Crystal record: CdHg3ZnS5 (R3m)

This crystal was derived from CdHg3ZnTe5 (R3m; itself made from Hg4ZnTe5 by substitution) by replacing Te by S.

The geometry is from r2SCAN (our DFT code, 500 eV cutoff) under symmetry constraints. Single-point runs followed with the hybrid HSE06 (our DFT code).

Computing times, on virtual CPUs of a shared AMD EPYC server
Method | k-points | One run
r2SCAN (our DFT code) | 7×7×7 | 2.2 min on 1 CPU
SCAN+rVV10 (VASP) | 7×7×7 | not given
HSE06 (our DFT code) | 4×4×4 | 1.7 min on 2 CPUs
HISS+SOC (our DFT code) | 4×4×4 | 5.2 min on 8 CPUs
One run is the wall time to compute the 10-atom cell from scratch, at fixed geometry with those k-points, plus any analysis of its bands, orbitals and charges, which differs between methods.

Spin-orbit coupling is left out of the properties listed below, though the crystal holds Hg. The formation energy's elemental references include the S8 molecule. For the thermal conductivity, force constants were fitted to randomly displaced supercells, with k-meshes of their own, for the phonons' Boltzmann equation with three-phonon, four-phonon and isotope scattering. The crystal is perfect, ordered and at its 0 K volume, and conduction and scattering by electrons are left out. With r2SCAN or PBEsol, half of about 90 measured crystals came within a fifth and nine in ten within a factor of 2, not counting the softest and most anharmonic, for which no value is given. Heat that tunnels between modes is added, by Wigner's formula. Where a gap was too narrow for Born charges, long-range dipole forces are left out, which in tests changed a value by up to about 10%. Where vibrations are sensitive to thermal motion, as here, PBEsol has typically come out a sixth too low. A random alloy can conduct several times less than an ordered one, and tens of times less if its masses differ widely. A learned potential lacks long-range dipole forces, and is typically 10 to 25% from DFT.

Trigonal, R3m (No. 160, hexagonal axes), with a = 4.097 Å, c = 50.660 Å
Zn 3a (0, 0, 0.5996)
Cd 3a (0, 0, 0.2033)
S 3a (0, 0, 0.0474), 3a (0, 0, 0.4497), 3a (0, 0, 0.8522), 3a (0, 0, 0.2535), 3a (0, 0, 0.6454)
Hg 3a (0, 0, 0.9973), 3a (0, 0, 0.3996), 3a (0, 0, 0.8020)

Method | Band gap (eV) | Formation energy (eV/atom) | Volume per atom (Å³) | Mean lattice thermal conductivity at 300 K (W/(m K))
r2SCAN | 0.32 | −0.476 | 24.55 | 0.813
HSE06 | 0.90 | n/a | n/a | n/a

In r2SCAN the gap is direct; the valence edge is mainly S p; the conduction edge is mainly Hg s and S s. PBEsol in our DFT code disagrees on the mean lattice thermal conductivity at 300 K, giving 1.328 W/(m K). The hybrid HISS+SOC in our DFT code disagrees on the band gap, giving 1.29 eV.

At 0 K, r2SCAN finds no imaginary vibration at the zone centre.